Ga2Al3BAs6 (Cm)

The starting structure is that of AlAs (F-43m), with 1/6 of the Al replaced by B and 1/3 of the Al replaced by Ga in one ordered arrangement.

Method
We optimised the atoms and lattice with plane-wave r2SCAN in VASP, keeping the symmetry. We then ran the hybrid HSE06 (VASP) on the result. For comparison we relaxed it with PBEsol (GPAW).

Computing times, on virtual CPUs of a shared Intel Xeon server
Method | k-points | One run
r2SCAN (VASP) | 6×4×6 | not given
r2SCAN (GPAW) | 6×4×6 | 7.3 min on 4 CPUs
PBEsol (GPAW) | 6×4×6 | 4.3 min on 2 CPUs
LAK (VASP) | 6×4×6 | not given
M08-SO (VASP) | 3×2×3 | not given
HSE06 (VASP) | 3×2×3 | not given
One run is the wall time to compute the 12-atom cell from scratch, at fixed geometry with those k-points, plus any analysis of its bands, orbitals and charges, which differs between methods.

Structure
The crystal is monoclinic (Cm). Its primitive cell in extended XYZ format, in Å:
12
Lattice="0 0 -3.9083 0.0426 -6.8013 0 -9.6144 3.4013 1.9542" pbc="T T T"
B -9.585 3.363 -1.954
Al -3.151 1.106 -1.954
Al -6.417 -4.499 0
Al -9.59 0.011 0
Ga -3.123 -2.214 0
Ga -6.459 -1.191 -1.954
As -0.628 -5.844 -1.954
As -3.939 -4.502 0
As -7.424 -3.428 -1.954
As -0.689 -2.062 0
As -4.038 -1.145 -1.954
As -7.184 0.006 0

Properties
Method | Band gap (eV) | Formation energy (eV/atom) | Volume per atom (Å³) | Harmonic-mean electron mass (m_e)
r2SCAN | 0.82 | −0.380 | 21.25 | 0.202
HSE06 | 1.32 | n/a | n/a | n/a
PBEsol | 0.47 | −0.220 | 21.32 | 0.197

In r2SCAN the gap is direct; the valence edge is mainly As p; the conduction edge is mainly B s and As s. M08-SO typically makes a semiconductor's gap 1.7 eV too wide. The hybrid M08-SO in the program VASP disagrees on the band gap, giving 3.31 eV.

Stability
At 0 K, the machine-learned potential PET-OMAD-S finds no imaginary vibration in a supercell of 48 atoms.